Trigonal V2PdAsS4 from first principles

This crystal was derived from V2PdAuS4 (P-3m1) by rearranging the Pd and Au atoms into a pattern of space group P312, then replacing Au by As.

We optimised the atoms and lattice with plane-wave r2SCAN in VASP, keeping the symmetry. For comparison we relaxed it with PBEsol (VASP) and the machine-learned potential PET-MAD-S 1.6.

Computing times, on virtual CPUs of a shared Intel Xeon server
Method | k-points | One run
r2SCAN (VASP) | 6×6×2 | not given
r2SCAN (GPAW) | 6×6×2 | 8.2 min on 8 CPUs
PBEsol (VASP) | 6×6×2 | not given
PET-MAD-S 1.6 | n/a | under 1 s on 1 CPU
PBEsol+DMFT (w2dynamics) | 8×8×2 | not given
One run is the wall time to compute the 24-atom cell from scratch, at fixed geometry with those k-points, plus any analysis of its bands, orbitals and charges, which differs between methods. DMFT's k-points and times are for primitive cells, which can have fewer atoms, and one run covers its bands and all the iterations of its loop.

A machine-learned potential finds that this structure, once disturbed, distorts and gains at least 33 meV per atom. The formation energy's elemental references include the S8 molecule. The density of states is a broadened average over interpolated bands, and can be 20% or more from the value at the Fermi level itself.

data_V2PdAsS4
_symmetry_space_group_name_H-M 'P312'
_symmetry_Int_Tables_number 149
_cell_length_a 5.415
_cell_length_b 5.415
_cell_length_c 15.538
_cell_angle_alpha 90
_cell_angle_beta 90
_cell_angle_gamma 120
loop_
_atom_site_label
_atom_site_fract_x
_atom_site_fract_y
_atom_site_fract_z
S1 0 0 0.1504
S2 0.6667 0.3333 0.1506
S3 0.3333 0.6667 0.1584
S4 0 0 0.3448
S5 0.6667 0.3333 0.3384
S6 0.3333 0.6667 0.3386
V1 0.3294 0.0037 0.2469
Pd1 0 0 0
Pd2 0.6667 0.3333 0
As1 0.3333 0.6667 0
Pd3 0 0 0.5
As2 0.6667 0.3333 0.5
As3 0.3333 0.6667 0.5

Property | r2SCAN | PBEsol | PET-MAD-S 1.6
Formation energy (eV/atom) | −0.764 | −0.774 | −0.784
Volume per atom (Å³) | 16.44 | 15.77 | 16.50
Density of states within 0.4 eV of E_F (states/eV per atom) | 0.46 | 0.45 | n/a

It has no band gap in r2SCAN, and the states at the Fermi level are mainly V d and Pd d. Dynamical mean-field theory (PBEsol+DMFT in w2dynamics; U = 5.1 eV and J = 0.7 eV on Pd d; U = 4.9 eV and J = 0.64 eV on V d; a static U of 2 eV on As p and 3 eV on S p) describes the paramagnet at 600 K. Such results depend on U and J, and some true Mott insulators stay metals. The paramagnet is a Fermi liquid. It has a mass enhancement of 1.2 and no large unscreened d moment.

At 0 K, PET-MAD-S 1.6 finds it unstable, with imaginary vibration at the zone centre (down to 113i cm⁻¹).